Relaxed structures: BaGeAs

Films of BaGeAs with (11-20) faces were cut to different thicknesses. Each has the bulk's composition, and bare surfaces. The in-plane lattice was held at the bulk's, and all atoms relaxed.

BaGeAs (P-6m2), relaxed in PBEsol (GPAW):
{"group": "P-6m2", "cell": {"a": 4.582, "c": 4.653}, "sites": [["As", "1d", "1/3", "2/3", 0.5], ["Ba", "1e", "2/3", "1/3", 0], ["Ge", "1b", 0, 0, 0.5]]}

BaGeAs (P-6m2), relaxed in LDA (our DFT code):
{"group": "P-6m2", "cell": {"a": 4.525, "c": 4.587}, "sites": [["As", "1d", "1/3", "2/3", 0.5], ["Ba", "1e", "2/3", "1/3", 0], ["Ge", "1b", 0, 0, 0.5]]}

The (11-20) surface of BaGeAs (P-6m2), 4.6 Å film, relaxed in r2SCAN (our DFT code):
6
Lattice="4.7439 0 0 0 7.9952 0 0 0 15.2913" pbc="T T F"
Ge 2.372 1.209 6.343
Ba 0 4.114 6.565
As 2.372 6.67 6.836
As 2.372 2.672 8.455
Ba 0 0.117 8.726
Ge 2.372 5.207 8.949

The (11-20) surface of BaGeAs (P-6m2), 4.6 Å film, relaxed in PBEsol (GPAW):
6
Lattice="4.6536 0 0 0 7.9368 0 0 0 15.2913" pbc="T T F"
Ge 2.327 1.212 6.337
Ba 0 4.086 6.57
As 2.327 6.607 6.835
As 2.327 2.639 8.456
Ba 0 0.118 8.721
Ge 2.327 5.181 8.954

The (11-20) surface of BaGeAs (P-6m2), 4.6 Å film, relaxed in LDA (our DFT code):
6
Lattice="4.5869 0 0 0 7.8372 0 0 0 15.2913" pbc="T T F"
Ge 2.293 1.205 6.358
Ba 0 4.028 6.573
As 2.293 6.523 6.833
As 2.293 2.604 8.458
Ba 0 0.109 8.719
Ge 2.293 5.124 8.933

The (11-20) surface of BaGeAs (P-6m2), 9.2 Å film, relaxed in r2SCAN (our DFT code):
12
Lattice="4.7439 0 0 0 7.9952 0 0 0 19.8738" pbc="T T F"
Ge 2.372 1.24 6.522
Ba 0 4.105 6.683
As 2.372 6.761 6.791
As 2.372 2.514 8.641
Ge 2.372 5.379 8.866
Ba 0 7.984 8.862
Ge 2.372 1.381 11.007
Ba 0 3.987 11.012
As 2.372 6.511 11.233
As 2.372 2.764 13.083
Ba 0 0.108 13.191
Ge 2.372 5.237 13.352

The (11-20) surface of BaGeAs (P-6m2), 9.2 Å film, relaxed in PBEsol (GPAW):
12
Lattice="4.6536 0 0 0 7.9368 0 0 0 19.8738" pbc="T T F"
Ge 2.327 1.263 6.54
Ba 0 4.056 6.675
As 2.327 6.699 6.777
As 2.327 2.528 8.692
Ge 2.327 5.313 8.855
Ba 0 7.921 8.851
Ge 2.327 1.345 11.019
Ba 0 3.952 11.022
As 2.327 6.496 11.182
As 2.327 2.73 13.097
Ba 0 0.087 13.199
Ge 2.327 5.231 13.334

The (11-20) surface of BaGeAs (P-6m2), 9.2 Å film, relaxed in LDA (our DFT code):
12
Lattice="4.5869 0 0 0 7.8372 0 0 0 19.8738" pbc="T T F"
Ge 2.293 1.248 6.582
Ba 0 4.004 6.71
As 2.293 6.616 6.811
As 2.293 2.495 8.71
Ge 2.293 5.247 8.864
Ba 0 7.82 8.875
Ge 2.293 1.329 11.01
Ba 0 3.902 10.999
As 2.293 6.414 11.164
As 2.293 2.697 13.062
Ba 0 0.085 13.164
Ge 2.293 5.167 13.292

The (11-20) surface of BaGeAs (P-6m2), 13.7 Å film, relaxed in r2SCAN (our DFT code):
18
Lattice="4.7439 0 0 0 7.9952 0 0 0 24.4564" pbc="T T F"
Ge 2.372 0.661 5.952
Ba 0 4.045 6.648
As 2.372 6.329 6.668
As 2.372 2.158 7.87
Ba 0 7.923 8.532
Ge 2.372 5.458 9.023
Ge 2.372 1.748 10.35
As 2.372 7.267 10.812
Ba 0 4.388 11.363
Ba 0 0.391 13.094
As 2.372 3.269 13.644
Ge 2.372 5.745 14.106
Ge 2.372 1.461 15.434
Ba 0 3.925 15.924
As 2.372 6.155 16.586
Ba 0 0.047 17.808
As 2.372 2.331 17.788
Ge 2.372 4.658 18.505

The (11-20) surface of BaGeAs (P-6m2), 13.7 Å film, relaxed in PBEsol (GPAW):
18
Lattice="4.6536 0 0 0 7.9368 0 0 0 24.4564" pbc="T T F"
Ge 2.327 0.757 6.064
Ba 0 4.011 6.663
As 2.327 6.323 6.694
As 2.327 2.215 8.041
Ba 0 7.872 8.612
Ge 2.327 5.359 9.018
Ge 2.327 1.709 10.524
As 2.327 7.128 10.879
Ba 0 4.309 11.345
Ba 0 0.341 13.112
As 2.327 3.16 13.577
Ge 2.327 5.677 13.932
Ge 2.327 1.391 15.439
Ba 0 3.904 15.845
As 2.327 6.183 16.416
Ba 0 0.042 17.794
As 2.327 2.354 17.762
Ge 2.327 4.726 18.392

The (11-20) surface of BaGeAs (P-6m2), 13.7 Å film, relaxed in LDA (our DFT code):
18
Lattice="4.5869 0 0 0 7.8372 0 0 0 24.4564" pbc="T T F"
Ge 2.293 0.76 6.145
Ba 0 3.953 6.701
As 2.293 6.245 6.756
As 2.293 2.2 8.102
Ba 0 7.775 8.655
Ge 2.293 5.285 9.049
Ge 2.293 1.688 10.553
As 2.293 7.035 10.891
Ba 0 4.244 11.352
Ba 0 0.325 13.104
As 2.293 3.117 13.565
Ge 2.293 5.606 13.903
Ge 2.293 1.367 15.408
Ba 0 3.857 15.801
As 2.293 6.119 16.354
As 2.293 2.327 17.7
Ba 0 0.034 17.755
Ge 2.293 4.679 18.312

The (11-20) surface of BaGeAs (P-6m2), 18.3 Å film, relaxed in r2SCAN (our DFT code):
24
Lattice="4.7439 0 0 0 7.9952 0 0 0 29.0389" pbc="T T F"
Ge 2.372 0.669 5.85
Ba 0 4.052 6.498
As 2.372 6.341 6.62
As 2.372 2.186 7.758
Ba 0 7.934 8.442
Ge 2.372 5.487 8.979
Ge 2.372 1.729 10.236
As 2.372 7.309 10.746
Ba 0 4.119 11.116
Ba 0 0.167 13.181
Ge 2.372 5.262 13.304
As 2.372 2.716 13.743
As 2.372 6.714 15.296
Ge 2.372 1.264 15.735
Ba 0 4.165 15.858
Ba 0 0.122 17.923
As 2.372 3.312 18.293
Ge 2.372 5.726 18.803
Ge 2.372 1.489 20.06
Ba 0 3.937 20.597
As 2.372 6.184 21.281
As 2.372 2.343 22.419
Ba 0 0.055 22.541
Ge 2.372 4.666 23.189

The (11-20) surface of BaGeAs (P-6m2), 18.3 Å film, relaxed in PBEsol (GPAW):
24
Lattice="4.6536 0 0 0 7.9368 0 0 0 29.0389" pbc="T T F"
Ge 2.327 0.782 6.106
Ba 0 4 6.641
As 2.327 6.338 6.766
As 2.327 2.243 8.085
Ba 0 7.875 8.655
Ge 2.327 5.356 9.071
Ge 2.327 1.661 10.583
As 2.327 7.125 10.948
Ba 0 4.06 11.19
Ba 0 0.179 13.277
Ge 2.327 5.302 13.271
As 2.327 2.7 13.699
As 2.327 6.668 15.339
Ge 2.327 1.333 15.768
Ba 0 4.147 15.762
Ba 0 0.091 17.849
As 2.327 3.157 18.09
Ge 2.327 5.63 18.456
Ge 2.327 1.388 19.968
Ba 0 3.907 20.384
As 2.327 6.211 20.954
As 2.327 2.37 22.273
Ba 0 0.032 22.398
Ge 2.327 4.751 22.933

The (11-20) surface of BaGeAs (P-6m2), 18.3 Å film, relaxed in LDA (our DFT code):
24
Lattice="4.5869 0 0 0 7.8372 0 0 0 29.0389" pbc="T T F"
Ge 2.293 0.782 6.218
Ba 0 3.941 6.718
As 2.293 6.258 6.856
As 2.293 2.223 8.177
Ba 0 7.774 8.729
Ge 2.293 5.279 9.131
Ge 2.293 1.637 10.641
As 2.293 7.028 10.993
Ba 0 4.001 11.222
Ba 0 0.193 13.282
Ge 2.293 5.236 13.272
As 2.293 2.671 13.729
As 2.293 6.589 15.31
Ge 2.293 1.317 15.767
Ba 0 4.112 15.757
Ba 0 0.083 17.817
As 2.293 3.109 18.046
Ge 2.293 5.556 18.398
Ge 2.293 1.361 19.908
Ba 0 3.855 20.31
As 2.293 6.142 20.862
As 2.293 2.339 22.182
Ba 0 0.022 22.321
Ge 2.293 4.701 22.821
